Relaxed structures: GaAlN2

Films of GaAlN2 with (11-20) faces were cut to different thicknesses. Each has the bulk's composition, and bare surfaces. The in-plane lattice was held at the bulk's, and all atoms relaxed.

The (11-20) surface of GaAlN2 (P3m1), 4.7 Å film, relaxed in PBEsol (VASP):
24
Lattice="10.1824 0 0 0 5.4503 0 0 0 16.1468" pbc="T T F"
N 8.296 4.576 6.436
N 0.734 2.686 6.456
N 5.7 2.717 6.52
N 3.228 4.558 6.534
Ga 7.525 2.897 6.643
Ga 10.12 4.347 6.639
Al 2.507 2.907 6.682
Al 5.001 4.383 6.685
Al 2.612 0.018 8.073
N 5.714 0.004 8.073
Ga 7.68 0.009 8.073
Ga 0.082 1.801 8.073
N 3.204 1.822 8.073
Al 5.115 1.801 8.073
N 8.308 1.822 8.073
N 0.705 5.435 8.073
Al 2.507 2.907 9.465
Ga 7.525 2.897 9.504
Ga 10.12 4.347 9.508
Al 5.001 4.383 9.462
N 5.7 2.717 9.627
N 3.228 4.558 9.613
N 0.734 2.686 9.691
N 8.296 4.576 9.711

The (11-20) surface of GaAlN2 (P3m1), 6.3 Å film, relaxed in PBEsol (VASP):
32
Lattice="10.1824 0 0 0 5.4503 0 0 0 17.7202" pbc="T T F"
N 8.299 4.563 6.44
N 0.731 2.703 6.458
N 5.704 2.73 6.538
N 3.226 4.54 6.55
Al 2.493 2.907 6.738
Ga 7.522 2.897 6.686
Al 4.99 4.375 6.737
Ga 10.116 4.355 6.686
Al 2.6 0.025 8.015
Ga 7.649 0.013 7.998
Ga 0.056 1.796 7.991
Al 5.098 1.797 8.023
N 5.692 0.001 8.078
N 3.196 1.823 8.079
N 8.292 1.821 8.061
N 0.703 5.438 8.062
N 5.692 2.726 9.642
N 3.196 4.548 9.641
N 0.703 2.713 9.658
Ga 7.649 2.738 9.722
Al 2.6 2.75 9.705
Ga 0.056 4.521 9.729
Al 5.098 4.523 9.697
N 8.292 4.547 9.66
Al 2.493 0.182 10.983
Ga 7.522 0.172 11.035
Al 4.99 1.65 10.983
Ga 10.116 1.63 11.034
N 5.704 0.005 11.182
N 3.226 1.815 11.17
N 8.299 1.838 11.281
N 0.731 5.428 11.262

The (11-20) surface of GaAlN2 (P3m1), 7.9 Å film, relaxed in PBEsol (VASP):
40
Lattice="10.1824 0 0 0 5.4503 0 0 0 19.2936" pbc="T T F"
N 8.294 4.567 6.43
N 0.729 2.699 6.452
N 5.698 2.73 6.543
N 3.222 4.54 6.558
Al 2.492 2.904 6.728
Ga 7.517 2.9 6.668
Al 4.986 4.378 6.733
Ga 10.112 4.351 6.663
Al 2.599 0.015 8.041
Ga 7.651 0.006 8.012
Ga 0.06 1.806 8.01
Al 5.096 1.804 8.045
N 8.291 1.816 8.046
N 0.699 5.444 8.046
N 5.692 0.009 8.077
N 3.194 1.815 8.077
N 0.696 2.702 9.647
Al 2.6 2.74 9.647
N 5.66 2.71 9.647
Ga 7.629 2.727 9.647
Ga 0.044 4.53 9.647
Al 5.09 4.536 9.647
N 3.181 4.564 9.647
N 8.268 4.558 9.647
N 5.692 0.009 11.216
N 3.194 1.815 11.217
Al 5.096 1.804 11.248
N 8.291 1.816 11.248
N 0.699 5.444 11.247
Al 2.599 0.015 11.252
Ga 7.651 0.006 11.281
Ga 0.06 1.806 11.284
Al 2.492 2.904 12.566
Ga 7.517 2.9 12.626
Al 4.986 4.378 12.561
Ga 10.112 4.351 12.63
N 3.222 4.54 12.735
N 0.729 2.699 12.842
N 5.698 2.73 12.75
N 8.294 4.567 12.863
